Tetragonal Li6NiOF6 from first principles

The starting structure is Materials Project mp-753283.

Method
VASP relaxed the atoms and the lattice in PBE+U, with PBE PAW potentials (Li_sv, O, F, Ni_pv), a 520 eV cutoff, Gaussian smearing of 0.05 eV, U = 6.2 eV on Ni d and 8×4×8 k-points along the computed cell's own vectors. r2SCAN was run once at that geometry, with no U, from the same starting spins. The spins are collinear and spin–orbit coupling is left out, so no moment has an orbital part. An atom's moment is the part within a sphere round it, so the atoms' moments needn't add up to the cell's. In a test, such moments on V to Ni lay typically 0.2 to 0.4 μB from measured ordered moments. In a test, a search of spin orders like the one below ended with antiparallel spins for three in four known antiferromagnets, and with parallel ones for seven in eight ferromagnets.

Computing times, on virtual CPUs of a shared Intel Xeon server
Method | k-points | Work | Runs | Total CPU time
PBE+U (VASP) | 8×4×8 | 1 cell of 28 atoms, relaxed | 8 | 10 h
r2SCAN (VASP) | 8×4×8 | 1 cell of 28 atoms, fixed geometry | 1 | 5.2 h
A total includes any relaxation, mostly from another method's geometry, and further runs for band edges, spin states, other properties or references, whose cells and meshes can differ.

The PBE+U formation energy is against the pure elements, each relaxed by the same method but with no U on Ni. It includes the fitted corrections of Wang et al. (2021) that the Materials Project uses: −0.687 eV for each O, −0.462 eV for each F and −2.541 eV for each Ni. In a test on known compounds, such values lay typically 0.05 eV per atom from measured enthalpies, and over 0.18 in one case of ten. It doesn't show whether the crystal is stable against other compounds.

Structure
The crystal is tetragonal (I4/mmm). Its 28-atom cell in fractional coordinates:
a, b, c = 2.892, 5.784, 14.514 Å; α, β, γ = 95.72°, 84.28°, 90°
Li 0.5729 0.2135 0.8542
Li 0.4271 0.2865 0.1458
Li 0.1453 0.4274 0.7095
Li 0.8547 0.0726 0.2905
Li 0.7149 0.1425 0.5702
Li 0.2851 0.3575 0.4298
Li 0.5729 0.7135 0.8542
Li 0.4271 0.7865 0.1458
Li 0.1453 0.9274 0.7095
Li 0.8547 0.5726 0.2905
Li 0.7149 0.6425 0.5702
Li 0.2851 0.8575 0.4298
O 0.5 0.25 0
O 0.5 0.75 0
F 0.0753 0.4623 0.8493
F 0.9247 0.0377 0.1507
F 0.6448 0.1776 0.7104
F 0.3552 0.3224 0.2896
F 0.215 0.3925 0.57
F 0.785 0.1075 0.43
F 0.0753 0.9623 0.8493
F 0.9247 0.5377 0.1507
F 0.6448 0.6776 0.7104
F 0.3552 0.8224 0.2896
F 0.215 0.8925 0.57
F 0.785 0.6075 0.43
Ni 0 0 0
Ni 0 0.5 0

Spin moments in μB, in the same order of atoms:
PBE+U: 0.00 0.00 0.00 0.00 0.00 0.00 0.00 0.00 0.00 0.00 0.00 0.00 0.00 0.00 −0.02 0.02 0.00 0.00 0.00 0.00 0.02 −0.02 0.00 0.00 0.00 0.00 1.76 −1.76
r2SCAN: 0.00 0.00 0.00 0.00 0.00 0.00 0.00 0.00 0.00 0.00 0.00 0.00 0.00 0.00 −0.03 0.03 0.00 0.00 0.00 0.00 0.03 −0.03 0.00 0.00 0.00 0.00 1.63 −1.63

Results
Net spin moment of the 28-atom cell: PBE+U gives 0.00 μB, r2SCAN gives 0.00 μB
Formation energy: PBE+U gives −2.888 eV/atom
Volume: PBE+U gives 8.59 Å³ per atom

In PBE+U the state given has antiparallel spins that cancel, and a gap at the computed k-points. Its spins started with sizes of 3 μB on Ni. The cell was doubled to hold this order. The crystal was first relaxed from a start with parallel spins, and two other patterns of signs were then tried at that geometry. The lower lay 60 meV per atom of Ni below the first state, so it was relaxed in its turn and is the one given. The first had parallel spins, with a net moment of 4.00 μB for this cell. An order that wasn't tried may lie lower. The relaxation kept the symmetry of the atoms and their starting spins. Any distortions of under 0.02 Å were then averaged out.